Computed properties of Ta4RuCo4Ni (P4/mmm)

Ta4RuCo4Ni was derived from Ti4RuCo4Ni (P4/mmm; itself made from Ti4Co5Ni by substitution) by replacing Ti by Ta.

Structure relaxed by PBEsol in the program VASP. Also run on that structure: r2SCAN (VASP) and LDA (Quantum ESPRESSO). Relaxed separately: the machine-learned potential PET-OMat-S.

Computing times, on virtual CPUs of a shared Intel Xeon server
Method | k-points | One run
PBEsol (VASP) | 11×11×3 | not given
LDA (Quantum ESPRESSO) | 11×11×3 | 13 min on 8 CPUs
r2SCAN (VASP) | 11×11×3 | not given
PET-OMat-S | n/a | under 1 s on 1 CPU
One run is the wall time to compute the 10-atom cell from scratch, at fixed geometry with those k-points, plus any analysis of its bands, orbitals and charges, which differs between methods.

A machine-learned potential finds that this structure, once disturbed, distorts and gains at least 10 meV per atom. The density of states is a broadened average over interpolated bands, and can be 20% or more from the value at the Fermi level itself. The spins were started parallel, and another order may lie lower.

The crystal is tetragonal (P4/mmm). Its primitive cell in fractional coordinates:
a, b, c = 3.074, 3.074, 14.313 Å; α, β, γ = 90°, 90°, 90°
Ta 0.5 0.5 0.175
Ta 0.5 0.5 0.3871
Ta 0.5 0.5 0.6129
Ta 0.5 0.5 0.825
Co 0 0 0.912
Co 0 0 0.088
Co 0 0 0.2836
Co 0 0 0.7164
Ni 0.5 0.5 0
Ru 0 0 0.5

At 0 K, PET-OMat-S finds it unstable, with imaginary vibration in a supercell of 40 atoms (down to 91i cm⁻¹).

Formation energy (eV/atom): PBEsol gives −0.149, PET-OMat-S gives −0.154
Spin moment per atom (μB): PBEsol gives 0.30, r2SCAN gives 0.51, LDA gives 0.11
Volume per atom (Å³): PBEsol gives 13.53, PET-OMat-S gives 14.02
Bulk modulus (GPa): PET-OMat-S gives 208
Density of states at E_F (states/eV per atom): PBEsol gives 1.08, r2SCAN gives 0.59, LDA gives 1.21

It has no band gap in PBEsol, and the states at the Fermi level are mainly Co d and Ta d. With 15×15×4 k-points in place of 11×11×3, PBEsol gives a spin moment per atom of 0.27 μB.